Monoclinic VMoS2Se2 from first principles

VMoS2Se2 was modelled from VSnS2Se2 (C2/m; itself made from SnSe2 by substitution) by replacing Sn by Mo.

How was it computed?
We optimised the atoms and lattice with plane-wave r2SCAN+rVV10 in VASP, keeping the symmetry.

Computing times, on virtual CPUs of a shared Intel Xeon server
Method | k-points | One run
r2SCAN+rVV10 (VASP) | 11×7×11 | not given
PBEsol+DMFT (w2dynamics) | 10×6×10 | 17 min on 8 CPUs
One run is the wall time to compute the 6-atom cell from scratch, at fixed geometry with those k-points, plus any analysis of its bands, orbitals and charges, which differs between methods. DMFT's k-points and times are for primitive cells, which can have fewer atoms, and one run covers its bands and all the iterations of its loop.

The cell's proportions changed by 25% as it relaxed. A machine-learned potential finds that this structure, once disturbed, distorts and gains at least 22 meV per atom. The formation energy's elemental references include the S8 molecule. The density of states is a broadened average over interpolated bands, and can be 20% or more from the value at the Fermi level itself.

Where are the atoms?
The crystal is monoclinic (C2/m). Its primitive cell in POSCAR format:
VMoS2Se2
1.0
0 3.2565 0
-2.5438 0 5.0484
6.7601 -1.6283 0.3454
S V Se Mo
2 1 2 1
Direct
0.8805 0.2095 0.7611
0.1195 0.7905 0.2389
0 0 0
0.368 0.714 0.7359
0.632 0.286 0.2641
0.5 0.5 0

What does the calculation predict?
Property | r2SCAN+rVV10
Formation energy (eV/atom) | −0.784
Volume per atom (Å³) | 19.00
Density of states at E_F (states/eV per atom) | 0.49

It has no band gap in r2SCAN+rVV10, and the states at the Fermi level are mainly V d and Mo d. Dynamical mean-field theory (PBEsol+DMFT in w2dynamics; U = 3.2 eV and J = 0.53 eV on Mo d; U = 4.9 eV and J = 0.64 eV on V d; a static U of 3 eV on S p and 3 eV on Se p) describes the paramagnet at 600 K. Such results depend on U and J, and some true Mott insulators stay metals. The paramagnet is a Fermi liquid. It has a mass enhancement of 1.2 and no large unscreened d moment.